Tetragonal Tl2CrMnCl6 from first principles

The starting structure is that of TlMnCl3 (Pm-3m), with half of the Mn replaced by Cr in one ordered arrangement.

How was it computed?
The geometry is from PBE (GPAW, 550 eV cutoff) under symmetry constraints. Values from the machine-learned potential PET-OMat-S follow a separate relaxation.

Computing times, on virtual CPUs of a shared server
Method | k-points | One run
PBE (GPAW) | 6×6×3 | 3.7 min on 4 CPUs
SCAN (VASP) | 6×6×3 | not given
PET-OMat-S | n/a | under 1 s on 1 CPU
One run is the wall time to compute the 10-atom cell from scratch, at fixed geometry with those k-points, plus any analysis of its bands, orbitals and charges, which differs between methods.

The density of states is a broadened average over interpolated bands, and can be 20% or more from the value at the Fermi level itself. PBE often misses the gap of magnetic compounds like this one. The formation energy's elemental references include antiferromagnetic fcc Mn. Bulk Tl2CrMnCl6 was computed with parallel spins. At its relaxed geometry under PBE, one antiparallel start ends about 115 meV per magnetic atom higher, and no other order was tried.

What does the calculation predict?
Property | PBE | PET-OMat-S
Formation energy (eV/atom) | −1.040 | −1.192
Spin moment per atom (μB) | 0.90 | n/a
Volume per atom (Å³) | 25.27 | 25.39
Bulk modulus (GPa) | n/a | 36
Density of states at E_F (states/eV per atom) | 0.09 | n/a

It has no band gap in PBE, and the states at the Fermi level are mainly Cr d.

What is known of its stability?
At 0 K, PET-OMat-S finds it unstable, with imaginary vibration in a supercell of 40 atoms (down to 43i cm⁻¹).

Where are the atoms?
The crystal is tetragonal (P4/mmm). Its primitive cell in extended XYZ format, in Å:
10
Lattice="5.0361 0 0 0 0 -5.0361 0 9.962 0" pbc="T T T"
Cl 2.518 7.51 -2.518
Cl 2.518 0 0
Cl 0 0 -2.518
Cl 2.518 2.452 -2.518
Cl 2.518 4.981 0
Cl 0 4.981 -2.518
Cr 2.518 0 -2.518
Mn 2.518 4.981 -2.518
Tl 0 7.547 0
Tl 0 2.415 0